Crystal record: LaIrIn4 (Pmma)

The starting structure is a calculated one from the Alexandria database (agm002217114).

How was it computed?
Structure relaxed by r2SCAN in our DFT code. Also run on that structure: the hybrid HSE06 (our DFT code). Relaxed separately: PBEsol (our DFT code).

Computing times, on virtual CPUs of a shared AMD EPYC server
Method | k-points | One run
r2SCAN (our DFT code) | 4×7×4 | 92 s on 1 CPU
r2SCAN (VASP) | 4×7×4 | not given
PBEsol (our DFT code) | 4×7×4 | 58 s on 1 CPU
r2SCAN+SOC (our DFT code) | 4×7×4 | 1.9 min on 4 CPUs
HSE06 (our DFT code) | 4×7×4 | 91 s on 8 CPUs
One run is the wall time to compute the 12-atom cell from scratch, at fixed geometry with those k-points, plus any analysis of its bands, orbitals and charges, which differs between methods.

HSE06 tends to make a metal's bands too wide and its moments too large, so a GGA is often nearer to measurement. The density of states is a broadened average over interpolated bands, and can be 20% or more from the value at the Fermi level itself.

Where are the atoms?
The crystal is orthorhombic (Pmma). Its primitive cell in JSON:
{"lattice_angstrom": [[8.459, 0.0, 0.0], [0.0, 4.4652, 0.0], [0.0, 0.0, 7.4974]], "species": ["In", "In", "In", "In", "In", "In", "In", "In", "La", "La", "Ir", "Ir"], "fractional": [[0.0, 0.0, 0.0], [0.5, 0.0, 0.0], [0.25, 0.5, 0.0562], [0.75, 0.5, 0.9438], [0.0644, 0.5, 0.6867], [0.9356, 0.5, 0.3133], [0.4356, 0.5, 0.6867], [0.5644, 0.5, 0.3133], [0.25, 0.0, 0.3889], [0.75, 0.0, 0.6111], [0.25, 0.0, 0.7937], [0.75, 0.0, 0.2063]]}

What does the calculation predict?
Formation energy (eV/atom): r2SCAN gives −0.542, PBEsol gives −0.441
Volume per atom (Å³): r2SCAN gives 23.60, PBEsol gives 22.97
Bulk modulus (GPa): PBEsol gives 87
Density of states within 0.4 eV of E_F (states/eV per atom): r2SCAN gives 0.39, HSE06 gives 0.31, PBEsol gives 0.41
Shear modulus (GPa): PBEsol gives 41

It has no band gap in r2SCAN. It has none in HSE06 either.

What is known of its stability?
At 0 K, PBEsol finds no imaginary vibration at the zone centre, though the machine-learned potential PET-OMAD-S finds a vibration that is very soft or unstable.